Relaxed structures: RhCoAl2

In RhCoAl2, a fraction x of the Rh atoms was replaced by Ir. Every composition used one cell of 16 atoms with 4 of these sites, and the atoms and the lattice relaxed.

RhCoAl2 (P4/mmm), spin-polarized, relaxed in r2SCAN (VASP) (doubtful):
{"group": "P4/mmm", "cell": {"a": 5.834, "c": 5.827}, "sites": [["Al", "8r", 0.251, 0.251, 0.2581], ["Co", "1a", 0, 0, 0], ["Co", "1d", 0.5, 0.5, 0.5], ["Co", "2e", 0, 0.5, 0.5], ["Rh", "1b", 0, 0, 0.5], ["Rh", "1c", 0.5, 0.5, 0], ["Rh", "2f", 0, 0.5, 0]]}

RhCoAl2 (P4/mmm), spin-polarized, relaxed in PBEsol (VASP):
{"group": "P4/mmm", "cell": {"a": 5.819, "c": 5.795}, "sites": [["Al", "8r", 0.2509, 0.2509, 0.257], ["Co", "1a", 0, 0, 0], ["Co", "1d", 0.5, 0.5, 0.5], ["Co", "2e", 0, 0.5, 0.5], ["Rh", "1b", 0, 0, 0.5], ["Rh", "1c", 0.5, 0.5, 0], ["Rh", "2f", 0, 0.5, 0]]}

RhCoAl2 (P4/mmm), spin-polarized, relaxed in BEEF-vdW (VASP):
{"group": "P4/mmm", "cell": {"a": 5.893, "c": 5.862}, "sites": [["Al", "8r", 0.2511, 0.2511, 0.2574], ["Co", "1a", 0, 0, 0], ["Co", "1d", 0.5, 0.5, 0.5], ["Co", "2e", 0, 0.5, 0.5], ["Rh", "1b", 0, 0, 0.5], ["Rh", "1c", 0.5, 0.5, 0], ["Rh", "2f", 0, 0.5, 0]]}

IrRh3Co4Al8 (P4/mmm), spin-polarized, relaxed in PBEsol (VASP):
{"group": "P4/mmm", "cell": {"a": 5.828, "c": 5.798}, "sites": [["Al", "8r", 0.2503, 0.2503, 0.2577], ["Co", "1a", 0, 0, 0], ["Co", "1d", 0.5, 0.5, 0.5], ["Co", "2e", 0, 0.5, 0.5], ["Ir", "1c", 0.5, 0.5, 0], ["Rh", "1b", 0, 0, 0.5], ["Rh", "2f", 0, 0.5, 0]]}

IrRh3Co4Al8 (P4/mmm), spin-polarized, relaxed in BEEF-vdW (VASP):
{"group": "P4/mmm", "cell": {"a": 5.899, "c": 5.867}, "sites": [["Al", "8r", 0.2506, 0.2506, 0.258], ["Co", "1a", 0, 0, 0], ["Co", "1d", 0.5, 0.5, 0.5], ["Co", "2e", 0, 0.5, 0.5], ["Ir", "1c", 0.5, 0.5, 0], ["Rh", "1b", 0, 0, 0.5], ["Rh", "2f", 0, 0.5, 0]]}

IrRhCo2Al4 (P4/mmm), spin-polarized, relaxed in PBEsol (VASP):
{"group": "P4/mmm", "cell": {"a": 5.837, "c": 5.807}, "sites": [["Al", "8r", 0.2513, 0.2513, 0.2571], ["Co", "1a", 0, 0, 0], ["Co", "1d", 0.5, 0.5, 0.5], ["Co", "2e", 0, 0.5, 0.5], ["Ir", "1b", 0, 0, 0.5], ["Ir", "1c", 0.5, 0.5, 0], ["Rh", "2f", 0, 0.5, 0]]}

IrRhCo2Al4 (P4/mmm), spin-polarized, relaxed in BEEF-vdW (VASP):
{"group": "P4/mmm", "cell": {"a": 5.903, "c": 5.877}, "sites": [["Al", "8r", 0.2513, 0.2513, 0.2574], ["Co", "1a", 0, 0, 0], ["Co", "1d", 0.5, 0.5, 0.5], ["Co", "2e", 0, 0.5, 0.5], ["Ir", "1b", 0, 0, 0.5], ["Ir", "1c", 0.5, 0.5, 0], ["Rh", "2f", 0, 0.5, 0]]}

Ir3RhCo4Al8 (P4/mmm), spin-polarized, relaxed in PBEsol (VASP):
{"group": "P4/mmm", "cell": {"a": 5.841, "c": 5.814}, "sites": [["Al", "8r", 0.252, 0.252, 0.2579], ["Co", "1a", 0, 0, 0], ["Co", "1d", 0.5, 0.5, 0.5], ["Co", "2e", 0, 0.5, 0.5], ["Ir", "1b", 0, 0, 0.5], ["Ir", "2f", 0, 0.5, 0], ["Rh", "1c", 0.5, 0.5, 0]]}

Ir3RhCo4Al8 (P4/mmm), spin-polarized, relaxed in BEEF-vdW (VASP):
{"group": "P4/mmm", "cell": {"a": 5.906, "c": 5.881}, "sites": [["Al", "8r", 0.2517, 0.2517, 0.258], ["Co", "1a", 0, 0, 0], ["Co", "1d", 0.5, 0.5, 0.5], ["Co", "2e", 0, 0.5, 0.5], ["Ir", "1b", 0, 0, 0.5], ["Ir", "2f", 0, 0.5, 0], ["Rh", "1c", 0.5, 0.5, 0]]}

IrCoAl2 (P4/mmm), spin-polarized, relaxed in r2SCAN (VASP) (doubtful):
{"group": "P4/mmm", "cell": {"a": 5.859, "c": 5.848}, "sites": [["Al", "8r", 0.2512, 0.2512, 0.2585], ["Co", "1a", 0, 0, 0], ["Co", "1d", 0.5, 0.5, 0.5], ["Co", "2e", 0, 0.5, 0.5], ["Ir", "1b", 0, 0, 0.5], ["Ir", "1c", 0.5, 0.5, 0], ["Ir", "2f", 0, 0.5, 0]]}

IrCoAl2 (P4/mmm), spin-polarized, relaxed in PBEsol (VASP):
{"group": "P4/mmm", "cell": {"a": 5.849, "c": 5.818}, "sites": [["Al", "8r", 0.2514, 0.2514, 0.2586], ["Co", "1a", 0, 0, 0], ["Co", "1d", 0.5, 0.5, 0.5], ["Co", "2e", 0, 0.5, 0.5], ["Ir", "1b", 0, 0, 0.5], ["Ir", "1c", 0.5, 0.5, 0], ["Ir", "2f", 0, 0.5, 0]]}

IrCoAl2 (P4/mmm), spin-polarized, relaxed in BEEF-vdW (VASP):
{"group": "P4/mmm", "cell": {"a": 5.909, "c": 5.889}, "sites": [["Al", "8r", 0.2513, 0.2513, 0.2586], ["Co", "1a", 0, 0, 0], ["Co", "1d", 0.5, 0.5, 0.5], ["Co", "2e", 0, 0.5, 0.5], ["Ir", "1b", 0, 0, 0.5], ["Ir", "1c", 0.5, 0.5, 0], ["Ir", "2f", 0, 0.5, 0]]}
